K2Fe4Zn2O7 (P42/mnm)

The starting structure is that of K2Zn6O7 (P42nm), with the Zn on one of its sites replaced by Fe.

Method
VASP relaxed the atoms and the lattice in PBE+U, with PBE PAW potentials (O, K_sv, Fe_pv, Zn), a 520 eV cutoff, Gaussian smearing of 0.05 eV, U = 5.3 eV on Fe d and 2×2×7 k-points along the computed cell's own vectors. r2SCAN was run once at that geometry, with no U, from the same starting spins. The spins are collinear and spin–orbit coupling is left out, so no moment has an orbital part. An atom's moment is the part within a sphere round it, so the atoms' moments needn't add up to the cell's. In a test, such moments on V to Ni lay typically 0.2 to 0.4 μB from measured ordered moments. In a test, a search of spin orders like the one below ended with antiparallel spins for three in four known antiferromagnets, and with parallel ones for seven in eight ferromagnets.

Computing times, on virtual CPUs of a shared Intel Xeon server
Method | k-points | Work | Runs | Total CPU time
PBE+U (VASP) | 2×2×7 | 1 cell of 30 atoms, relaxed | 8 | 12 h
r2SCAN (VASP) | 2×2×7 | 1 cell of 30 atoms, fixed geometry | 1 | 2.1 h
A total includes any relaxation, mostly from another method's geometry, and further runs for band edges, spin states, other properties or references, whose cells and meshes can differ.

The PBE+U formation energy is against the pure elements, each relaxed by the same method but with no U on Fe. It includes the fitted corrections of Wang et al. (2021) that the Materials Project uses: −0.687 eV for each O and −2.256 eV for each Fe. In a test on known compounds, such values lay typically 0.05 eV per atom from measured enthalpies, and over 0.18 in one case of ten. It doesn't show whether the crystal is stable against other compounds.

Structure
The crystal is tetragonal (P42/mnm). Its 30-atom cell in JSON:
{"lattice_angstrom": [[10.8974, 0.0, 0.0], [0.0, 10.8974, 0.0], [0.0, 0.0, 3.5974]], "species": ["O", "O", "O", "O", "O", "O", "O", "O", "O", "O", "O", "O", "O", "O", "K", "K", "K", "K", "Fe", "Fe", "Fe", "Fe", "Fe", "Fe", "Fe", "Fe", "Zn", "Zn", "Zn", "Zn"], "fractional": [[0.0166, 0.3182, 0.5009], [0.1818, 0.5166, 0.0009], [0.3182, 0.0166, 0.5009], [0.8182, 0.4834, 0.0009], [0.6856, 0.3144, 0.5009], [0.5, 0.5, 0.0009], [0.1856, 0.1856, 0.0009], [0.3144, 0.6856, 0.5009], [0.8144, 0.8144, 0.0009], [0.9834, 0.6818, 0.5009], [0.4834, 0.8182, 0.0009], [0.0, 0.0, 0.5009], [0.6818, 0.9834, 0.5009], [0.5166, 0.1818, 0.0009], [0.3685, 0.3685, 0.5009], [0.8685, 0.1315, 0.0009], [0.6315, 0.6315, 0.5009], [0.1315, 0.8685, 0.0009], [0.5948, 0.1464, 0.5009], [0.0948, 0.3536, 0.0009], [0.1464, 0.5948, 0.5009], [0.9052, 0.6464, 0.0009], [0.3536, 0.0948, 0.0009], [0.4052, 0.8536, 0.5009], [0.6464, 0.9052, 0.0009], [0.8536, 0.4052, 0.5009], [0.8754, 0.8754, 0.5009], [0.6246, 0.3754, 0.0009], [0.1246, 0.1246, 0.5009], [0.3754, 0.6246, 0.0009]]}

Spin moments in μB, in the same order of atoms:
PBE+U: 0.03 −0.03 −0.03 −0.03 0.00 0.00 0.00 0.00 0.00 0.03 0.03 0.00 −0.03 0.03 0.00 0.00 0.00 0.00 3.68 3.68 −3.68 3.68 −3.68 3.68 −3.68 −3.68 0.00 0.00 0.00 0.00
r2SCAN: 0.06 −0.06 −0.06 −0.06 0.00 0.00 0.00 0.00 0.00 0.06 0.06 0.00 −0.06 0.06 0.00 0.00 0.00 0.00 3.53 3.53 −3.53 3.53 −3.53 3.53 −3.53 −3.53 0.00 0.00 0.00 0.00

Results
Property | Method and value
Net spin moment of the 30-atom cell | PBE+U gives 0.00 μB, r2SCAN gives 0.01 μB
Formation energy | PBE+U gives −1.547 eV/atom
Volume | PBE+U gives 14.24 Å³ per atom

In PBE+U the state given has antiparallel spins that cancel, and a gap at the computed k-points. Its spins started with sizes of 5 μB on Fe. The crystal was first relaxed from a start with parallel spins, and two other patterns of signs were then tried at that geometry. The lower lay 40 meV per atom of Fe below the first state, so it was relaxed in its turn and is the one given. The first had parallel spins, with a net moment of 32.00 μB for this cell. An order that wasn't tried may lie lower. The relaxation kept the symmetry of the atoms and their starting spins. Any distortions of under 0.02 Å were then averaged out. The crystal started in the space group P42nm and ended in P42/mnm. That change may belong to this one state at 0 K, and need not be seen in a sample.